Crystal record: Hf3V2CN4 (P3m1)

Hf3V2CN4 was modelled from Nb3V2CN4 (P3m1; itself made from NbN by substitution) by replacing Nb by Hf.

Structure relaxed by PBEsol in our DFT code. Relaxed separately: the hybrid HSE06 (our DFT code) and the machine-learned potential PET-OMat-S.

Computing times, on virtual CPUs of a shared AMD EPYC server
Method | k-points | One run
PBEsol (our DFT code) | 13×13×3 | 1.9 min on 1 CPU
r2SCAN (GPAW) | 13×13×3 | not given
HLE17 (VASP) | 13×13×3 | not given
HSE06 (our DFT code) | 12×12×3 | 78 s on 16 CPUs
PET-OMat-S | n/a | under 1 s on 1 CPU
PBEsol+DMFT (w2dynamics) | 16×16×4 | not given
One run is the wall time to compute the 10-atom cell from scratch, at fixed geometry with those k-points, plus any analysis of its bands, orbitals and charges, which differs between methods. DMFT's k-points and times are for primitive cells, which can have fewer atoms, and one run covers its bands and all the iterations of its loop.

The formation energy's elemental references include diamond-cubic C. HSE06 tends to make a metal's bands too wide and its moments too large, so a GGA is often nearer to measurement. The spins were started parallel, and another order may lie lower.

Formation energy (eV/atom): PBEsol gives −1.061, PET-OMat-S gives −1.040
Spin moment per atom (μB): PBEsol gives 0.09, HSE06 gives 0.27
Volume per atom (Å³): PBEsol gives 10.56, PET-OMat-S gives 10.75
Bulk modulus (GPa): PET-OMat-S gives 261

It has no band gap in PBEsol, and the states at the Fermi level are mainly Hf d and V d. It has none in HSE06 either. Dynamical mean-field theory (PBEsol+DMFT in w2dynamics; U = 5.8 eV and J = 0.64 eV on V d; a static U of 6 eV on N p) describes the paramagnet at 600 K. Such results depend on U and J, and some true Mott insulators stay metals. The paramagnet is a Fermi liquid. It has a mass enhancement of 1.2 and no large unscreened d moment.

At 0 K, PET-OMat-S finds no imaginary vibration in a supercell of 40 atoms.

{"space_group": "P3m1 (No. 156)", "abc_angstrom": [2.96, 2.96, 13.917], "angles": [90, 90, 120], "sites": [["C", "1b", 0.3333, 0.6667, 0.8194], ["N", "1b", 0.3333, 0.6667, 0.0032], ["N", "1b", 0.3333, 0.6667, 0.1835], ["N", "1b", 0.3333, 0.6667, 0.3943], ["N", "1b", 0.3333, 0.6667, 0.6021], ["V", "1c", 0.6667, 0.3333, 0.0923], ["V", "1c", 0.6667, 0.3333, 0.9068], ["Hf", "1c", 0.6667, 0.3333, 0.2897], ["Hf", "1c", 0.6667, 0.3333, 0.4992], ["Hf", "1c", 0.6667, 0.3333, 0.7095]]}